Trigonal In3Ga4BAs8 from first principles

In3Ga4BAs8 was modelled from In3Ga4BN8 (P3m1; itself made from InN by substitution) by replacing N by As.

Method
We optimised the atoms and lattice with plane-wave r2SCAN in VASP, keeping the symmetry. For comparison we relaxed it with PBEsol (VASP) and the machine-learned potential PET-OMAD-S.

Computing times, on virtual CPUs of a shared Intel Xeon server
Method | k-points | One run
r2SCAN (VASP) | 8×8×1 | 3.1 min on 4 CPUs
PBEsol (VASP) | 8×8×1 | 3 min on 2 CPUs
MS-PBEl (VASP) | 8×8×1 | 5.6 min on 2 CPUs
HSE06 (VASP) | 5×5×1 | 9.5 min on 16 CPUs
PET-OMAD-S | n/a | under 1 s on 1 CPU
One run is the wall time to compute the 16-atom cell from scratch, at fixed geometry with those k-points, plus any analysis of its bands, orbitals and charges, which differs between methods.

Properties
Method | Formation energy (eV/atom) | Volume per atom (Å³) | Bulk modulus (GPa)
r2SCAN | −0.236 | 23.77 | n/a
PBEsol | −0.089 | 23.59 | n/a
PET-OMAD-S | −0.098 | 23.60 | 62

It has no band gap in r2SCAN.

Stability
At 0 K, PET-OMAD-S finds no imaginary vibration in a supercell of 64 atoms.

Structure
data_In3Ga4BAs8
_symmetry_space_group_name_H-M 'P3m1'
_symmetry_Int_Tables_number 156
_cell_length_a 4.04
_cell_length_b 4.04
_cell_length_c 26.907
_cell_angle_alpha 90
_cell_angle_beta 90
_cell_angle_gamma 120
loop_
_atom_site_label
_atom_site_fract_x
_atom_site_fract_y
_atom_site_fract_z
B1 0.3333 0.6667 0.6311
As1 0.3333 0.6667 0.2111
As2 0 0 0.0899
As3 0.3333 0.6667 0.4848
As4 0 0 0.3474
As5 0.3333 0.6667 0.709
As6 0 0 0.6069
As7 0.3333 0.6667 0.9679
As8 0 0 0.8307
Ga1 0.3333 0.6667 0.1202
Ga2 0 0 0.9983
Ga3 0 0 0.5152
Ga4 0 0 0.7399
In1 0.3333 0.6667 0.3871
In2 0 0 0.2504
In3 0.3333 0.6667 0.87

In has 4 As at 2.56 to 2.64 Å; Ga has 4 As at 2.44 to 2.48 Å; B has 4 As at 2.10 to 2.42 Å.